Relaxed structures: In6Al2N7As

In In6Al2N7As, one In atom in 12 (site 5 of 6) was replaced by Mg, Ge or Pb. All runs used one cell of 32 atoms, in which the atoms and the lattice relaxed.

Mg substituting for In (site 5 of 6) in In6Al2N7As (Cm), 1 in 12, relaxed in PBE:
32
Lattice="-0.0001 6.9145 -0.0001 1.6028 3.4573 -5.9674 -10.5801 -1.7284 -6.0317" pbc="T T T"
As -7.282 3.462 -10.513
As -7.249 6.908 -10.506
In -6.266 1.738 -8.917
In -6.264 5.176 -8.906
N -4.15 5.186 -8.545
N -4.151 8.644 -8.541
In -10.029 1.713 -8.03
In -10.031 5.202 -8.03
N -7.789 1.728 -7.42
N -7.792 5.188 -7.416
Al -4.156 1.728 -6.446
Al -4.113 5.187 -6.447
In -7.09 0.001 -6.312
In -7.083 3.457 -6.323
N -2.296 5.186 -6.02
N -2.337 8.643 -5.993
N -4.962 3.454 -5.645
N -4.963 6.918 -5.644
In 0.77 5.186 -5.199
In 0.814 8.644 -5.119
In -2.042 3.469 -4.731
In -2.041 6.903 -4.731
N 0.075 3.468 -4.144
N 0.076 6.904 -4.144
Al -4.996 0.007 -3.443
Al -4.999 3.45 -3.442
N -3.22 0.039 -2.96
N -3.222 3.418 -2.961
In -2.717 5.186 -1.851
Mg -2.735 1.729 -1.844
N -0.606 1.729 -1.345
N -0.558 5.186 -1.283

Ge substituting for In (site 5 of 6) in In6Al2N7As (Cm), 1 in 12, relaxed in PBE:
32
Lattice="-0.0015 6.9791 -0.0034 1.619 3.4921 -5.9145 -10.5099 -1.7396 -5.9271" pbc="T T T"
As -7.166 3.438 -10.52
As -7.067 7.015 -10.34
In -6.285 5.149 -8.893
In -6.209 1.825 -8.82
N -4.124 5.226 -8.474
N -4.016 8.739 -8.477
N -7.769 1.752 -7.333
N -7.768 5.233 -7.348
Al -4.123 1.756 -6.391
Al -4.119 5.232 -6.423
In -6.988 0.002 -6.336
In -7.031 3.496 -6.281
N -2.227 5.239 -6.077
N -2.313 8.728 -5.925
N -4.846 3.509 -5.527
N -4.852 6.97 -5.544
In 0.827 5.242 -5.022
In 0.953 8.737 -4.985
In -1.998 3.478 -4.694
In -1.985 7.001 -4.699
N 0.062 3.487 -4.073
N 0.075 7.001 -4.075
Al -4.99 0.033 -3.403
Al -5.005 3.461 -3.412
N -3.169 0.168 -2.83
N -3.183 3.324 -2.824
In 0.526 3.468 -1.927
In 0.526 7.007 -1.928
Ge -2.729 1.747 -1.784
In -2.674 5.237 -1.774
N -0.872 1.747 -1.292
N -0.567 5.24 -1.232

Pb substituting for In (site 5 of 6) in In6Al2N7As (Cm), 1 in 12, relaxed in PBE:
32
Lattice="0.0005 7.0367 0.0007 1.607 3.5179 -5.97 -10.7005 -1.7605 -6.0602" pbc="T T T"
As -7.293 3.518 -10.486
As -7.324 7.033 -10.514
In -6.371 1.747 -8.961
In -6.35 5.284 -8.966
N -4.212 5.282 -8.567
N -4.234 8.789 -8.567
In -10.074 1.78 -8.056
In -10.062 5.254 -8.053
N -7.881 1.772 -7.445
N -7.856 5.265 -7.441
Al -4.258 1.755 -6.477
In -7.229 0.006 -6.377
In -7.198 3.511 -6.359
Al -4.296 5.281 -6.448
N -2.416 8.794 -6.011
N -2.503 5.279 -5.922
N -5.066 3.508 -5.656
N -5.082 7.045 -5.664
In 0.921 5.277 -5.076
In 0.876 8.796 -5.1
In -2.042 3.516 -4.773
In -2.039 7.039 -4.769
N 0.061 3.524 -4.163
N 0.064 7.031 -4.159
Al -5.139 -0.014 -3.509
Al -5.129 3.53 -3.5
N -3.327 6.977 -3.051
N -3.317 3.575 -3.046
Pb -2.697 1.756 -1.803
In -2.738 5.278 -1.843
N -0.573 5.28 -1.299
N -0.346 1.757 -1.241
